Relaxed structures: In2Ga3P2Sb3

In In2Ga3P2Sb3, one In atom in 6 (next to 2 P and 2 Sb) was replaced by Mg, Cd or Sn. All runs used one cell of 30 atoms, in which the atoms and the lattice relaxed.

In2Ga3P2Sb3 (Cm), relaxed in r2SCAN:
{"group": "Cm", "cell": {"a": 14.123, "b": 4.262, "c": 10.374, "beta": 119.11}, "sites": [["Ga", "2a", 0.0116, 0, 0.01], ["Ga", "2a", 0.102, 0.5, 0.4272], ["Ga", "2a", 0.191, 0, 0.7941], ["In", "2a", 0.282, 0.5, 0.1622], ["In", "2a", 0.4156, 0, 0.6062], ["P", "2a", 0.1133, 0.5, 0.6629], ["P", "2a", 0.1834, 0, 0.0186], ["Sb", "2a", 0.0075, 0, 0.2637], ["Sb", "2a", 0.2926, 0.5, 0.439], ["Sb", "2a", 0.4008, 0, 0.8662]]}

In2Ga3P2Sb3 (Cm), relaxed in PBEsol:
{"group": "Cm", "cell": {"a": 14.091, "b": 4.236, "c": 10.362, "beta": 119.07}, "sites": [["Ga", "2a", 0.0124, 0, 0.0106], ["Ga", "2a", 0.1022, 0.5, 0.4283], ["Ga", "2a", 0.1902, 0, 0.7933], ["In", "2a", 0.2822, 0.5, 0.1616], ["In", "2a", 0.4162, 0, 0.6075], ["P", "2a", 0.1133, 0.5, 0.6633], ["P", "2a", 0.1837, 0, 0.0184], ["Sb", "2a", 0.0075, 0, 0.2632], ["Sb", "2a", 0.292, 0.5, 0.4379], ["Sb", "2a", 0.4002, 0, 0.8659]]}

Mg substituting for In (next to 2 P and 2 Sb) in In2Ga3P2Sb3 (Cm), 1 in 6, relaxed in r2SCAN:
30
Lattice="-7.0502 -6.3073 -0.0575 -7.0502 6.3073 -0.0575 5.0541 0 -9.1049" pbc="T T T"
Ga -1.859 -2.08 -9.056
Ga -8.909 -0.022 -9.114
P 0.502 -2.097 -8.979
P -6.548 -0.006 -9.037
Ga -1.889 2.102 -9.005
P 0.499 2.102 -8.974
Mg -5.908 2.102 -7.81
In -5.878 -2.09 -7.73
In 1.172 -0.012 -7.672
Sb -3.21 -2.106 -6.759
Sb -10.26 0.003 -6.817
Sb -3.291 2.102 -6.768
Ga -2.702 0.03 -5.261
Sb -7.109 2.102 -5.292
Ga -2.702 4.174 -5.261
Ga -2.675 -4.205 -5.213
Sb -7.128 -2.081 -5.205
Sb -0.078 -0.022 -5.148
In -6.255 -4.205 -3.616
In -6.259 0.053 -3.607
In -6.259 4.152 -3.607
P -3.754 -4.205 -3.109
P -3.741 0.011 -3.131
P -3.741 4.194 -3.131
Ga -10.401 -0.019 -1.959
Ga -3.351 -2.083 -1.902
Ga -3.319 2.102 -1.908
Sb -7.775 -4.205 -1.27
Sb -7.799 0.012 -1.279
Sb -7.799 4.193 -1.279

Mg substituting for In (next to 2 P and 2 Sb) in In2Ga3P2Sb3 (Cm), 1 in 6, relaxed in PBEsol:
30
Lattice="-7.0133 -6.2768 -0.0588 -7.0133 6.2768 -0.0588 5.0256 0 -9.0699" pbc="T T T"
Ga -8.867 -0.026 -9.079
Ga -1.854 -2.066 -9.02
P -6.515 -0.014 -9.006
Ga -1.881 2.092 -8.963
P 0.498 -2.079 -8.947
P 0.498 2.092 -8.939
Mg -5.871 2.092 -7.804
In -5.843 -2.084 -7.705
In 1.171 -0.008 -7.646
Sb -10.206 0.006 -6.789
Sb -3.192 -2.098 -6.73
Sb -3.28 2.092 -6.737
Sb -7.064 2.092 -5.289
Ga -2.66 -4.185 -5.185
Sb -7.087 -2.066 -5.192
Ga -2.69 0.029 -5.238
Ga -2.69 4.155 -5.238
Sb -0.074 -0.026 -5.133
In -6.227 -4.185 -3.604
In -6.227 0.058 -3.592
In -6.227 4.127 -3.592
P -3.738 -4.185 -3.092
P -3.721 0.012 -3.117
P -3.721 4.172 -3.117
Ga -10.353 -0.021 -1.961
Ga -3.34 -2.072 -1.903
Ga -3.302 2.092 -1.904
Sb -7.736 -4.185 -1.263
Sb -7.766 0.016 -1.275
Sb -7.766 4.169 -1.275

Cd substituting for In (next to 2 P and 2 Sb) in In2Ga3P2Sb3 (Cm), 1 in 6, relaxed in r2SCAN:
30
Lattice="-7.0527 -6.3137 -0.0542 -7.0527 6.3137 -0.0542 5.0601 0 -9.1069" pbc="T T T"
Ga -1.859 -2.087 -9.055
Ga -8.911 -0.018 -9.109
P 0.501 -2.089 -8.985
P -6.551 -0.015 -9.039
Ga -1.88 2.105 -9.018
P 0.507 2.105 -8.979
Cd -5.884 2.105 -7.786
In -5.877 -2.095 -7.727
In 1.176 -0.009 -7.673
Sb -3.209 -2.109 -6.758
Sb -10.262 0.004 -6.813
Sb -3.261 2.105 -6.77
Ga -2.703 0.025 -5.26
Sb -7.12 2.105 -5.27
Ga -2.703 4.184 -5.26
Ga -2.685 -4.209 -5.211
Sb -7.13 -2.083 -5.204
Sb -0.077 -0.022 -5.15
In -6.258 -4.209 -3.616
In -6.26 0.047 -3.601
In -6.26 4.163 -3.601
P -3.758 -4.209 -3.104
P -3.741 0.011 -3.13
P -3.741 4.198 -3.13
Ga -10.404 -0.016 -1.955
Ga -3.351 -2.088 -1.901
Ga -3.317 2.105 -1.91
Sb -7.776 -4.209 -1.269
Sb -7.804 0.009 -1.274
Sb -7.804 4.2 -1.274

Cd substituting for In (next to 2 P and 2 Sb) in In2Ga3P2Sb3 (Cm), 1 in 6, relaxed in PBEsol:
30
Lattice="-7.0146 -6.2799 -0.0538 -7.0146 6.2799 -0.0538 5.0329 0 -9.0694" pbc="T T T"
Ga -8.861 -0.019 -9.069
Ga -1.846 -2.074 -9.015
P -6.508 -0.008 -8.994
Ga -1.869 2.093 -8.975
P 0.506 -2.085 -8.94
P 0.507 2.093 -8.94
Cd -5.852 2.093 -7.764
In -5.839 -2.085 -7.699
In 1.176 -0.008 -7.646
Sb -10.204 0.006 -6.782
Sb -3.189 -2.099 -6.728
Sb -3.259 2.093 -6.743
Sb -7.073 2.093 -5.266
Ga -2.669 -4.187 -5.183
Sb -7.09 -2.07 -5.189
Ga -2.694 0.026 -5.235
Ga -2.694 4.16 -5.235
Sb -0.075 -0.023 -5.136
In -6.226 -4.187 -3.601
In -6.227 0.049 -3.586
In -6.227 4.137 -3.586
P -3.738 -4.187 -3.084
P -3.722 0.01 -3.112
P -3.722 4.176 -3.112
Ga -10.351 -0.016 -1.95
Ga -3.336 -2.077 -1.896
Ga -3.301 2.093 -1.905
Sb -7.737 -4.187 -1.262
Sb -7.765 0.011 -1.268
Sb -7.765 4.176 -1.268

Sn substituting for In (next to 2 P and 2 Sb) in In2Ga3P2Sb3 (Cm), 1 in 6, relaxed in r2SCAN:
30
Lattice="-7.0493 -6.4884 -0.0287 -7.0493 6.4884 -0.0287 5.0898 0 -9.0124" pbc="T T T"
Ga -1.857 -2.175 -8.951
Ga -8.906 0.013 -8.979
Ga -1.85 2.163 -8.977
P 0.539 -2.156 -8.854
P -6.51 -0.007 -8.882
P 0.525 2.163 -8.863
In -5.863 -2.182 -7.611
In 1.186 0.02 -7.582
Sn -5.852 2.163 -7.603
Sb -3.199 -2.162 -6.655
Sb -10.248 -0.001 -6.684
Sb -3.156 2.163 -6.634
Ga -2.718 -4.326 -5.202
Ga -2.716 -0.026 -5.161
Ga -2.716 4.351 -5.161
Sb -7.125 -2.181 -5.102
Sb -0.076 0.018 -5.074
Sb -7.113 2.163 -5.069
In -6.225 -4.326 -3.584
In -6.227 -0.034 -3.597
In -6.227 4.36 -3.597
P -3.716 -4.326 -3.048
P -3.737 -0.006 -3.027
P -3.737 4.332 -3.027
Ga -3.298 -2.17 -1.91
Ga -10.348 0.008 -1.939
Ga -3.33 2.163 -1.903
Sb -7.773 -4.326 -1.237
Sb -7.754 -0.006 -1.234
Sb -7.754 4.332 -1.234

Sn substituting for In (next to 2 P and 2 Sb) in In2Ga3P2Sb3 (Cm), 1 in 6, relaxed in PBEsol:
30
Lattice="-7.0113 -6.4662 -0.0241 -7.0113 6.4662 -0.0241 5.068 0 -8.9712" pbc="T T T"
Ga -1.84 -2.17 -8.904
Ga -8.851 0.015 -8.928
Ga -1.834 2.155 -8.931
P 0.546 -2.15 -8.812
P -6.465 -0.005 -8.836
P 0.533 2.155 -8.819
In -5.823 -2.173 -7.58
In 1.188 0.017 -7.555
Sn -5.811 2.155 -7.563
Sb -3.177 -2.154 -6.617
Sb -10.189 -0.002 -6.641
Sb -3.128 2.155 -6.593
Ga -2.709 -4.311 -5.172
Sb -7.083 -2.178 -5.082
Ga -2.706 -0.027 -5.127
Sb -0.072 0.022 -5.058
Ga -2.706 4.337 -5.127
Sb -7.073 2.155 -5.04
In -6.187 -4.311 -3.564
In -6.192 -0.038 -3.581
In -6.192 4.349 -3.581
P -3.693 -4.311 -3.021
P -3.718 -0.007 -2.997
P -3.718 4.318 -2.997
Ga -3.279 -2.164 -1.902
Ga -10.29 0.009 -1.926
Ga -3.315 2.155 -1.896
Sb -7.733 -4.311 -1.228
Sb -7.71 -0.008 -1.224
Sb -7.71 4.319 -1.224
